Computed properties of CaIrAl3Ga3 (P4mm)

This crystal was derived from CaPtGa6 (P4/mmm) by replacing Pt by Ir, then replacing 50% of the Ga by Al in an ordered pattern.

How was it computed?
We optimised the atoms and lattice with plane-wave r2SCAN in VASP, keeping the symmetry. We then ran the hybrid HSE06 (VASP) on the result. For comparison we relaxed it with PBEsol (GPAW) and the machine-learned potential SevenNet-0.

Computing times, on virtual CPUs of a shared AMD EPYC server
Method | k-points | One run
r2SCAN (VASP) | 10×10×5 | not given
r2SCAN (GPAW) | 10×10×5 | 2.6 min on 6 CPUs
PBEsol (GPAW) | 10×10×5 | 2.9 min on 2 CPUs
LAK (VASP) | 10×10×5 | not given
SCAN+rVV10 (VASP) | 10×10×5 | not given
HSE06 (VASP) | 8×8×4 | not given
SevenNet-0 | n/a | under 1 s on 1 CPU
One run is the wall time to compute the 8-atom cell from scratch, at fixed geometry with those k-points, plus any analysis of its bands, orbitals and charges, which differs between methods. HSE06 (VASP) takes its exact exchange from every second k-point along each axis.

HSE06 tends to make a metal's bands too wide and its moments too large, so a GGA is often nearer to measurement. The density of states is a broadened average over interpolated bands, and can be 20% or more from the value at the Fermi level itself.

Where are the atoms?
data_CaIrAl3Ga3
_symmetry_space_group_name_H-M 'P4mm'
_symmetry_Int_Tables_number 99
_cell_length_a 4.227
_cell_length_b 4.227
_cell_length_c 8.407
_cell_angle_alpha 90
_cell_angle_beta 90
_cell_angle_gamma 90
loop_
_atom_site_label
_atom_site_fract_x
_atom_site_fract_y
_atom_site_fract_z
Ca1 0 0 0.9961
Al1 0.5 0.5 0.1462
Ga1 0.5 0.5 0.8543
Ga2 0 0.5 0.3331
Al2 0 0.5 0.6648
Ir1 0 0 0.5078

What does the calculation predict?
Method | Formation energy (eV/atom) | Volume per atom (Å³) | Bulk modulus (GPa) | Density of states within 0.4 eV of E_F (states/eV per atom)
r2SCAN | −0.494 | 18.78 | n/a | 0.32
HSE06 | n/a | n/a | n/a | 0.27
PBEsol | −0.413 | 18.82 | n/a | 0.34
SevenNet-0 | −0.458 | 19.19 | 79 | n/a

It has no band gap in r2SCAN. It has none in HSE06 either.

What is known of its stability?
At 0 K, SevenNet-0 finds it unstable, with imaginary vibration in a supercell of 32 atoms (down to 27i cm⁻¹).